Relaxed structures: NbTi3O8

One point defect at a time was put into NbTi3O8: Nb-on-Ti antisite (site 1 of 3); Ti vacancy (site 3 of 3); Ti interstitial. The perfect cell has 24 atoms. Its lattice was held, and the atoms relaxed.

A neutral Nb-on-Ti antisite (site 1 of 3) in NbTi3O8 (Pmm2), 24-atom cell, relaxed in r2SCAN:
{"group": "Fmm2", "cell": {"a": 7.714, "b": 12.137, "c": 17.847}, "sites": [["Nb", "4a", 0, 0, 0.6761], ["Nb", "8d", 0.2472, 0, 0.3207], ["O", "4a", 0, 0, 0.291], ["O", "4a", 0, 0, 0.7916], ["O", "8b", 0.25, 0.25, 0.0448], ["O", "8c", 0, 0.1222, 0.1221], ["O", "8c", 0, 0.1243, 0.6186], ["O", "8c", 0, 0.2453, 0.9565], ["O", "8d", 0.2497, 0, 0.2067], ["O", "16e", 0.2462, 0.1239, 0.38], ["Ti", "4a", 0, 0, 0.1779], ["Ti", "8b", 0.25, 0.25, 0.4381], ["Ti", "8c", 0, 0.2449, 0.0641]]}

A neutral Nb-on-Ti antisite (site 1 of 3) in NbTi3O8 (Pmm2), 24-atom cell, relaxed in PBEsol:
{"group": "Fmm2", "cell": {"a": 7.693, "b": 12.111, "c": 17.791}, "sites": [["Nb", "4a", 0, 0, 0.6763], ["Nb", "8d", 0.2473, 0, 0.3207], ["O", "4a", 0, 0, 0.2912], ["O", "4a", 0, 0, 0.7918], ["O", "8b", 0.25, 0.25, 0.0453], ["O", "8c", 0, 0.122, 0.1218], ["O", "8c", 0, 0.1244, 0.6185], ["O", "8c", 0, 0.2455, 0.956], ["O", "8d", 0.2495, 0, 0.2066], ["O", "16e", 0.2466, 0.124, 0.3801], ["Ti", "4a", 0, 0, 0.1779], ["Ti", "8b", 0.25, 0.25, 0.4384], ["Ti", "8c", 0, 0.2449, 0.0638]]}

A neutral Ti vacancy (site 3 of 3) in NbTi3O8 (Pmm2), 24-atom cell, relaxed in r2SCAN:
{"group": "Fmm2", "cell": {"a": 7.714, "b": 12.137, "c": 17.847}, "sites": [["Nb", "8c", 0, 0.2408, 0.8171], ["O", "4a", 0, 0, 0.0493], ["O", "4a", 0, 0, 0.5618], ["O", "8b", 0.25, 0.25, 0.2872], ["O", "8c", 0, 0.1246, 0.3691], ["O", "8c", 0, 0.1275, 0.8741], ["O", "8c", 0, 0.2357, 0.7013], ["O", "8d", 0.209, 0, 0.4686], ["O", "16e", 0.2384, 0.1258, 0.125], ["Ti", "4a", 0, 0, 0.4229], ["Ti", "8b", 0.25, 0.25, 0.1774], ["Ti", "8d", 0.233, 0, 0.0695]]}

A neutral Ti vacancy (site 3 of 3) in NbTi3O8 (Pmm2), 24-atom cell, relaxed in PBEsol:
{"group": "Fmm2", "cell": {"a": 7.693, "b": 12.111, "c": 17.791}, "sites": [["Nb", "8c", 0, 0.2499, 0.8193], ["O", "4a", 0, 0, 0.0728], ["O", "4a", 0, 0, 0.5526], ["O", "8b", 0.25, 0.25, 0.2869], ["O", "8c", 0, 0.1258, 0.3818], ["O", "8c", 0, 0.1318, 0.8722], ["O", "8c", 0, 0.2491, 0.7006], ["O", "8d", 0.2381, 0, 0.4635], ["O", "16e", 0.2433, 0.1307, 0.6176], ["Ti", "4a", 0, 0, 0.4392], ["Ti", "8b", 0.25, 0.25, 0.1752], ["Ti", "8d", 0.2402, 0, 0.0641]]}

A neutral Ti interstitial in NbTi3O8 (Pmm2), 24-atom cell, relaxed in r2SCAN:
25
Lattice="-6.0685 3.8571 0 6.0685 3.8571 0 0 -3.8571 -8.9233" pbc="T T T"
O -3.034 0 -8.15
O 3.034 0 -8.15
Nb -2.991 1.929 -7.689
Nb 2.991 1.929 -7.689
O -1.482 -1.929 -6.721
O 1.482 -1.929 -6.721
O -1.562 1.929 -6.526
O 1.562 1.929 -6.526
Ti 0 -1.929 -5.63
Ti 0 1.929 -5.555
O 0 -0.034 -5.23
O 0 3.891 -5.23
O 0 1.929 -3.677
O 0 5.786 -3.58
Ti 0 -0.036 -3.279
Ti 0 3.893 -3.279
O -1.434 0.379 -2.045
O 1.434 0.379 -2.045
O -1.434 3.478 -2.045
O 1.434 3.478 -2.045
Ti 0 1.929 -1.754
Ti -3.034 3.857 -1.206
Ti 3.034 3.857 -1.206
O -3.336 1.929 -0.754
O 3.336 1.929 -0.754
